Computed properties of LaYRhCu (F-43m)

The starting structure is a calculated one from the Alexandria database (agm001316860).

Method
The geometry is from r2SCAN (our DFT code, 500 eV cutoff) under symmetry constraints. Single-point runs followed with the hybrid HSE06 (our DFT code). Values from PBEsol (our DFT code) and the machine-learned potential PET-OMAD-S follow a separate relaxation.

Computing times, on virtual CPUs of a shared AMD EPYC server
Method | k-points | One run
r2SCAN (our DFT code) | 9×9×9 | 33 s on 1 CPU
r2SCAN (VASP) | 9×9×9 | not given
PBEsol (our DFT code) | 9×9×9 | 22 s on 1 CPU
OFR2 (VASP) | 9×9×9 | not given
r2SCAN+SOC (our DFT code) | 9×9×9 | 72 s on 1 CPU
HSE06 (our DFT code) | 9×9×9 | 38 s on 6 CPUs
PET-OMAD-S | n/a | under 1 s on 1 CPU
PBEsol+DMFT (w2dynamics) | 8×8×8 | not given
One run is the wall time to compute the 4-atom cell from scratch, at fixed geometry with those k-points, plus any analysis of its bands, orbitals and charges, which differs between methods. DMFT's k-points and times are for primitive cells, which can have fewer atoms, and one run covers its bands and all the iterations of its loop.

The Fermi velocity is from interpolated bands, which at times puts it 10 to 20% too low. HSE06 tends to make a metal's bands too wide and its moments too large, so a GGA is often nearer to measurement. The density of states is a broadened average over interpolated bands, and can be 20% or more from the value at the Fermi level itself.

Structure
Cubic, F-43m (No. 216), with a = 7.058 Å
Cu 4d (1/4, 1/4, 3/4)
Y 4b (0, 0, 1/2)
Rh 4c (1/4, 1/4, 1/4)
La 4a (0, 0, 0)

Properties
Property | r2SCAN | HSE06 | PBEsol | PET-OMAD-S
Formation energy (eV/atom) | −0.469 | n/a | −0.410 | −0.457
Volume per atom (Å³) | 21.98 | n/a | 21.19 | 21.17
Bulk modulus (GPa) | n/a | n/a | 87 | 82
Density of states at E_F (states/eV per atom) | 0.63 | 0.56 | 0.67 | n/a
Shear modulus (GPa) | n/a | n/a | 23 | 19
Debye temperature from elasticity (K) | n/a | n/a | 212 | 193
Highest phonon at Γ (cm⁻¹) | n/a | n/a | 139 | 134
Mean Fermi velocity (10⁵ m/s) | 5.6 | 6.4 | 5.3 | n/a

It has no band gap in r2SCAN. It has none in HSE06 either. Dynamical mean-field theory (PBEsol+DMFT in w2dynamics; U = 4.5 eV and J = 0.67 eV on Rh d; no 4f states) describes the paramagnet at 600 K. Such results depend on U and J. The paramagnet is a Fermi liquid. It has a mass enhancement of 1.0 and no large unscreened d moment.

Stability
At 0 K, PBEsol finds no imaginary vibration at the zone centre.